Relaxed structures: NaLaOSe

One point defect at a time was put into NaLaOSe: Na vacancy; Se vacancy; Cu interstitial. The perfect cell has 28 atoms. Its lattice was held, and the atoms relaxed.

A neutral Na vacancy in NaLaOSe (R3m), 28-atom cell, spin-polarized, relaxed in PBE:
{"group": "R3", "cell": {"a": 10.603, "c": 19.521}, "sites": [["La", "3a", 0, 0, 0.4447], ["La", "9b", 0.0461, 0.2357, 0.1084], ["La", "9b", 0.1448, 0.7158, 0.4467], ["Na", "9b", 0.0562, 0.2426, 0.6275], ["Na", "9b", 0.1416, 0.7155, 0.9607], ["O", "3a", 0, 0, 0.7374], ["O", "9b", 0.0433, 0.2358, 0.4034], ["O", "9b", 0.1355, 0.716, 0.7401], ["Se", "3a", 0, 0, 0.2126], ["Se", "9b", 0.0472, 0.2334, 0.8814], ["Se", "9b", 0.1475, 0.7207, 0.2133]]}

A neutral Se vacancy in NaLaOSe (R3m), 28-atom cell, relaxed in PBE:
{"group": "R3", "cell": {"a": 10.603, "c": 19.521}, "sites": [["La", "3a", 0, 0, 0.8743], ["La", "9b", 0.05, 0.2426, 0.5397], ["La", "9b", 0.1417, 0.7128, 0.8766], ["Na", "3a", 0, 0, 0.3893], ["Na", "9b", 0.0497, 0.2371, 0.0568], ["Na", "9b", 0.174, 0.7043, 0.3746], ["O", "3a", 0, 0, 0.1677], ["O", "9b", 0.049, 0.2425, 0.8359], ["O", "9b", 0.1501, 0.7186, 0.1712], ["Se", "9b", 0.0499, 0.2421, 0.3109], ["Se", "9b", 0.1429, 0.717, 0.6432]]}

A neutral Cu interstitial in NaLaOSe (R3m), 28-atom cell, relaxed in PBE:
{"group": "R3", "cell": {"a": 10.603, "c": 19.521}, "sites": [["Cu", "3a", 0, 0, 0.7323], ["La", "3a", 0, 0, 0.5754], ["La", "9b", 0.0488, 0.2371, 0.2585], ["La", "9b", 0.1443, 0.7141, 0.5853], ["Na", "3a", 0, 0, 0.1056], ["Na", "9b", 0.0328, 0.2649, 0.7771], ["Na", "9b", 0.1327, 0.7168, 0.1029], ["O", "3a", 0, 0, 0.8861], ["O", "9b", 0.0426, 0.2411, 0.5416], ["O", "9b", 0.1487, 0.715, 0.8809], ["Se", "3a", 0, 0, 0.3637], ["Se", "9b", 0.0501, 0.2348, 0.0198], ["Se", "9b", 0.1436, 0.7055, 0.3561]]}
